Computed properties of V6SnGe (Pm-3)

The starting structure is that of V6SnSi (Pm-3), with Si replaced by Ge.

Structure relaxed by PBE in the program VASP. Relaxed separately: the machine-learned potential SevenNet-0.

Computing times, on virtual CPUs of a shared server
Method | k-points | One run
PBE (VASP) | 8×8×8 | 2.7 min on 1 CPU
SevenNet-0 | n/a | under 1 s on 1 CPU
One run is the wall time to compute the 8-atom cell from scratch, at fixed geometry with those k-points, plus any analysis of its bands, orbitals and charges, which differs between methods.

The density of states is a broadened average over interpolated bands, and can be 20% or more from the value at the Fermi level itself.

Property | PBE | SevenNet-0
Formation energy (eV/atom) | −0.186 | −0.195
Volume per atom (Å³) | 14.41 | 14.42
Bulk modulus (GPa) | n/a | 163
Density of states at E_F (states/eV per atom) | 1.41 | n/a

It has no band gap in PBE, and the states at the Fermi level are mainly V d.

At 0 K, SevenNet-0 finds no imaginary vibration in a supercell of 64 atoms.

The crystal is cubic, Pm-3 (No. 200), with a = 4.867 Å. Its sites are V 6f (0, 1/2, 0.263); Ge 1b (1/2, 1/2, 1/2); Sn 1a (0, 0, 0).